CaB2CrO6 (R-3)

CaB2CrO6 was built from CaB2SnO6 (R-3) by replacing Sn by Cr.

The geometry is from PBE (VASP, 520 eV cutoff) under symmetry constraints. Values from the machine-learned potential PET-OMat-S follow a separate relaxation.

Computing times, on virtual CPUs of a shared server
Method | k-points | One run
PBE (VASP) | 7×7×7 | 3.3 min on 2 CPUs
PET-OMat-S | n/a | under 1 s on 1 CPU
One run is the wall time to compute the 10-atom cell from scratch, at fixed geometry with those k-points, plus any analysis of its bands, orbitals and charges, which differs between methods.

The density of states is a broadened average over interpolated bands, and can be 20% or more from the value at the Fermi level itself. PBE often misses the gap of magnetic compounds like this one. Bulk CaB2CrO6 was computed with parallel spins. At its relaxed geometry under PBE, one antiparallel start ends about 70 meV per magnetic atom higher, and no other order was tried.

Property | PBE | PET-OMat-S
Formation energy (eV/atom) | −2.429 | n/a
Spin moment per atom (μB) | 0.20 | n/a
Volume per atom (Å³) | 10.41 | 10.53
Bulk modulus (GPa) | n/a | 114
Density of states at E_F (states/eV per atom) | 0.46 | n/a

It has no band gap in PBE, and the states at the Fermi level are mainly Cr d and O p.

At 0 K, PET-OMat-S finds no imaginary vibration in a supercell of 80 atoms.

The crystal is trigonal (R-3). Its primitive cell in JSON:
{"lattice_angstrom": [[2.3998, 4.1565, 0.0], [-2.3998, 4.1565, 0.0], [0.0, -2.771, 5.2192]], "species": ["B", "B", "O", "O", "O", "O", "O", "O", "Ca", "Cr"], "fractional": [[0.7651, 0.7651, 0.2952], [0.2349, 0.2349, 0.7048], [0.4994, 0.7151, 0.2851], [0.7151, 0.0706, 0.2851], [0.9294, 0.5006, 0.7149], [0.5006, 0.2849, 0.7149], [0.2849, 0.9294, 0.7149], [0.0706, 0.4994, 0.2851], [0.0, 0.0, 0.0], [0.5, 0.5, 0.5]]}